Relaxed structures: Pb4SnS4Se

Films of Pb4SnS4Se with (010) faces were cut to different thicknesses. Each has the bulk's composition, and bare surfaces. Indices refer to the conventional cell of the ordered crystal (Imm2). The in-plane lattice was held at the bulk's, and all atoms relaxed.

Pb4SnS4Se (Imm2), relaxed in HSE06:
{"group": "Imm2", "cell": {"a": 4.225, "b": 5.991, "c": 21.159}, "sites": [["Pb", "2a", 0, 0, 0.1959], ["Pb", "2a", 0, 0, 0.4055], ["Pb", "2a", 0, 0, 0.6016], ["Pb", "2a", 0, 0, 0.8023], ["S", "2b", 0, 0.5, 0.0009], ["S", "2b", 0, 0.5, 0.1993], ["S", "2b", 0, 0.5, 0.4022], ["S", "2b", 0, 0.5, 0.594], ["Se", "2b", 0, 0.5, 0.7982], ["Sn", "2a", 0, 0, 0.0001]]}

Pb4SnS4Se (Imm2), relaxed in PBEsol:
{"group": "Imm2", "cell": {"a": 4.175, "b": 5.919, "c": 20.901}, "sites": [["Pb", "2a", 0, 0, 0.1947], ["Pb", "2a", 0, 0, 0.4047], ["Pb", "2a", 0, 0, 0.6012], ["Pb", "2a", 0, 0, 0.8019], ["S", "2b", 0, 0.5, 0.0017], ["S", "2b", 0, 0.5, 0.2005], ["S", "2b", 0, 0.5, 0.4034], ["S", "2b", 0, 0.5, 0.594], ["Se", "2b", 0, 0.5, 0.7985], ["Sn", "2a", 0, 0, 0.9994]]}

Pb4SnS4Se (Imm2), relaxed in r2SCAN:
{"group": "Imm2", "cell": {"a": 4.228, "b": 5.994, "c": 21.167}, "sites": [["Pb", "2a", 0, 0, 0.1953], ["Pb", "2a", 0, 0, 0.405], ["Pb", "2a", 0, 0, 0.6012], ["Pb", "2a", 0, 0, 0.8019], ["S", "2b", 0, 0.5, 0.0014], ["S", "2b", 0, 0.5, 0.2], ["S", "2b", 0, 0.5, 0.403], ["S", "2b", 0, 0.5, 0.5941], ["Se", "2b", 0, 0.5, 0.7985], ["Sn", "2a", 0, 0, 0.9996]]}

The (010) surface of Pb4SnS4Se (Imm2), 5.9 Å film, relaxed in HSE06:
20
Lattice="21.1478 0 0 0 4.222 0 0 0 15.9594" pbc="T T F"
Se 4.177 0 6.341
Pb 2.087 2.111 6.283
Pb 6.59 2.111 6.413
Pb 19.019 2.111 6.573
S 8.502 0 6.746
S 21 0 6.713
Sn 10.729 2.111 6.714
Pb 14.832 2.111 6.836
S 16.804 0 6.906
S 12.573 0 7.024
S 1.999 2.111 8.935
Pb 4.258 0 9.124
S 6.23 2.111 9.053
Sn 0.155 0 9.245
S 10.426 2.111 9.247
S 19.076 2.111 9.214
Pb 8.446 0 9.386
Pb 17.164 0 9.547
Se 14.751 2.111 9.618
Pb 12.661 0 9.677

The (010) surface of Pb4SnS4Se (Imm2), 5.9 Å film, relaxed in PBEsol:
20
Lattice="20.9013 0 0 0 4.1748 0 0 0 15.9594" pbc="T T F"
Se 4.204 0 6.329
Pb 2.007 2.087 6.347
Pb 6.442 2.087 6.462
Pb 18.736 2.087 6.562
S 8.491 0 6.747
S 20.821 0 6.664
Sn 10.51 2.087 6.733
S 16.67 0 6.84
Pb 14.582 2.087 6.837
S 12.495 0 6.956
S 2.044 2.087 9.003
Pb 4.131 0 9.123
S 6.22 2.087 9.119
Sn 0.059 0 9.226
S 18.941 2.087 9.212
S 10.37 2.087 9.296
Pb 8.285 0 9.397
Pb 16.892 0 9.498
Pb 12.458 0 9.612
Se 14.654 2.087 9.63

The (010) surface of Pb4SnS4Se (Imm2), 5.9 Å film, relaxed in r2SCAN:
20
Lattice="21.1635 0 0 0 4.2277 0 0 0 15.9594" pbc="T T F"
Pb 2.087 2.114 6.265
Se 4.174 0 6.355
Pb 6.6 2.114 6.394
Pb 19.037 2.114 6.559
S 21.013 0 6.731
Sn 10.745 2.114 6.693
S 8.506 0 6.755
Pb 14.847 2.114 6.819
S 16.815 0 6.919
S 12.576 0 7.034
S 1.994 2.114 8.925
S 6.233 2.114 9.041
Pb 4.265 0 9.141
S 10.431 2.114 9.229
S 19.087 2.114 9.205
Sn 0.164 0 9.266
Pb 8.456 0 9.401
Pb 17.182 0 9.565
Se 14.756 2.114 9.604
Pb 12.668 0 9.695

The (010) surface of Pb4SnS4Se (Imm2), 8.9 Å film, relaxed in HSE06:
30
Lattice="21.1478 0 0 0 4.222 0 0 0 18.9188" pbc="T T F"
Se 4.373 0 6.442
Pb 14.613 2.111 6.492
S 0.089 0 6.645
S 8.755 0 6.6
S 12.824 0 6.584
S 17.063 0 6.578
Pb 1.883 2.111 6.604
Pb 6.302 2.111 6.595
Pb 18.864 2.111 6.57
Sn 10.445 2.111 6.657
Pb 4.149 0 9.459
Pb 8.411 0 9.459
Pb 12.63 0 9.459
Pb 16.979 0 9.459
Sn 21.098 0 9.459
S 2.093 2.111 9.459
S 6.335 2.111 9.459
S 10.539 2.111 9.459
Se 14.84 2.111 9.459
S 19.149 2.111 9.459
S 0.089 0 12.274
S 8.755 0 12.319
S 12.824 0 12.335
S 17.063 0 12.341
Pb 1.883 2.111 12.315
Pb 6.302 2.111 12.324
Sn 10.445 2.111 12.261
Pb 18.864 2.111 12.348
Pb 14.613 2.111 12.427
Se 4.373 0 12.477

The (010) surface of Pb4SnS4Se (Imm2), 8.9 Å film, relaxed in PBEsol:
30
Lattice="20.9013 0 0 0 4.1748 0 0 0 18.9188" pbc="T T F"
Se 4.295 0 6.466
Pb 14.479 2.087 6.524
S 8.62 0 6.611
S 12.618 0 6.6
S 16.807 0 6.595
Pb 1.897 2.087 6.626
Pb 6.282 2.087 6.623
Pb 18.672 2.087 6.605
S 0.045 0 6.668
Sn 10.372 2.087 6.683
Pb 4.108 0 9.459
Pb 8.315 0 9.459
Pb 12.476 0 9.459
Pb 16.794 0 9.459
Sn 20.869 0 9.459
S 2.055 2.087 9.459
S 6.259 2.087 9.459
S 10.421 2.087 9.459
Se 14.669 2.087 9.459
S 18.932 2.087 9.459
Sn 10.372 2.087 12.235
S 0.045 0 12.251
S 8.62 0 12.308
S 12.618 0 12.319
S 16.807 0 12.324
Pb 1.897 2.087 12.293
Pb 6.282 2.087 12.295
Pb 18.672 2.087 12.314
Pb 14.479 2.087 12.395
Se 4.295 0 12.453

The (010) surface of Pb4SnS4Se (Imm2), 8.9 Å film, relaxed in r2SCAN:
30
Lattice="21.1635 0 0 0 4.2277 0 0 0 18.9188" pbc="T T F"
Se 4.375 0 6.442
Pb 14.63 2.114 6.485
S 8.761 0 6.6
S 12.83 0 6.584
S 17.069 0 6.577
Pb 1.889 2.114 6.597
Pb 6.313 2.114 6.59
Pb 18.883 2.114 6.563
S 0.083 0 6.65
Sn 10.456 2.114 6.654
Pb 4.144 0 9.459
Pb 8.41 0 9.459
Pb 12.636 0 9.459
Pb 16.99 0 9.459
Sn 21.109 0 9.459
S 2.091 2.114 9.459
S 6.339 2.114 9.459
S 10.548 2.114 9.459
Se 14.854 2.114 9.459
S 19.17 2.114 9.459
S 0.083 0 12.268
S 8.761 0 12.318
S 12.83 0 12.335
S 17.069 0 12.342
Pb 1.889 2.114 12.322
Pb 6.313 2.114 12.329
Sn 10.456 2.114 12.265
Pb 14.63 2.114 12.433
Pb 18.883 2.114 12.356
Se 4.375 0 12.477

The (010) surface of Pb4SnS4Se (Imm2), 11.8 Å film, relaxed in HSE06:
40
Lattice="21.1478 0 0 0 4.222 0 0 0 21.8782" pbc="T T F"
Se 4.243 0 6.151
Pb 2.074 2.111 6.221
Pb 6.506 2.111 6.289
S 8.583 0 6.525
Sn 10.626 2.111 6.468
Pb 18.952 2.111 6.451
S 21.062 0 6.563
Pb 14.742 2.111 6.638
S 16.87 0 6.698
S 12.663 0 6.752
S 2.096 2.111 8.896
Pb 4.208 0 9.016
S 6.315 2.111 8.97
S 10.495 2.111 9.025
Sn 0.06 0 9.103
S 19.149 2.111 9.12
Pb 8.424 0 9.208
Pb 12.56 0 9.437
Pb 17.054 0 9.379
Se 14.795 2.111 9.462
Se 4.221 0 12.416
Pb 1.986 2.111 12.442
Pb 6.48 2.111 12.499
Pb 18.998 2.111 12.67
S 8.575 0 12.758
Sn 10.634 2.111 12.775
S 16.889 0 12.909
S 21.069 0 12.853
Pb 14.782 2.111 12.862
S 12.669 0 12.983
S 2.089 2.111 15.126
Pb 4.168 0 15.24
S 6.296 2.111 15.18
S 10.488 2.111 15.315
Sn 0.052 0 15.41
Pb 8.379 0 15.427
S 19.157 2.111 15.353
Pb 17.08 0 15.589
Pb 12.648 0 15.657
Se 14.817 2.111 15.727

The (010) surface of Pb4SnS4Se (Imm2), 11.8 Å film, relaxed in PBEsol:
40
Lattice="20.9013 0 0 0 4.1748 0 0 0 21.8782" pbc="T T F"
Se 4.205 0 6.237
Pb 2.04 2.087 6.395
Pb 6.427 2.087 6.458
S 8.492 0 6.612
Sn 10.491 2.087 6.63
Pb 18.729 2.087 6.59
S 16.674 0 6.743
S 20.827 0 6.656
Pb 14.565 2.087 6.711
S 12.508 0 6.797
Pb 4.157 0 9.137
S 2.066 2.087 9.109
Sn 0.046 0 9.243
S 6.239 2.087 9.176
S 10.381 2.087 9.237
Pb 8.328 0 9.348
S 18.937 2.087 9.302
Pb 12.424 0 9.531
Pb 16.84 0 9.475
Se 14.635 2.087 9.558
Se 4.185 0 12.32
Pb 1.974 2.087 12.347
Pb 6.389 2.087 12.403
Pb 18.779 2.087 12.53
S 8.487 0 12.577
S 20.832 0 12.642
Sn 10.497 2.087 12.636
S 16.69 0 12.702
Pb 14.607 2.087 12.741
S 12.517 0 12.769
S 2.057 2.087 15.081
S 6.223 2.087 15.135
Sn 0.04 0 15.248
Pb 4.114 0 15.167
S 10.376 2.087 15.222
Pb 8.279 0 15.288
S 18.943 2.087 15.267
Pb 16.878 0 15.421
Pb 12.49 0 15.483
Se 14.656 2.087 15.641

The (010) surface of Pb4SnS4Se (Imm2), 11.8 Å film, relaxed in r2SCAN:
40
Lattice="21.1635 0 0 0 4.2277 0 0 0 21.8782" pbc="T T F"
Se 4.251 0 6.154
Pb 2.073 2.114 6.22
Pb 6.512 2.114 6.293
S 8.597 0 6.549
Sn 10.63 2.114 6.469
Pb 18.96 2.114 6.465
S 21.082 0 6.594
S 16.885 0 6.73
Pb 14.745 2.114 6.656
S 12.672 0 6.787
S 2.102 2.114 8.905
Pb 4.211 0 9.034
S 6.32 2.114 8.986
S 10.501 2.114 9.034
Sn 0.065 0 9.138
S 19.175 2.114 9.145
Pb 8.429 0 9.248
Pb 17.066 0 9.426
Pb 12.553 0 9.485
Se 14.806 2.114 9.49
Se 4.225 0 12.388
Pb 1.972 2.114 12.393
Pb 6.484 2.114 12.452
Pb 19.011 2.114 12.631
S 8.593 0 12.733
Sn 10.647 2.114 12.74
S 21.083 0 12.844
Pb 14.793 2.114 12.844
S 16.902 0 12.892
S 12.684 0 12.973
S 2.09 2.114 15.091
S 6.303 2.114 15.148
Pb 4.163 0 15.222
S 10.5 2.114 15.284
S 19.178 2.114 15.329
Sn 0.048 0 15.409
Pb 8.378 0 15.413
Pb 17.094 0 15.585
Pb 12.655 0 15.659
Se 14.833 2.114 15.724
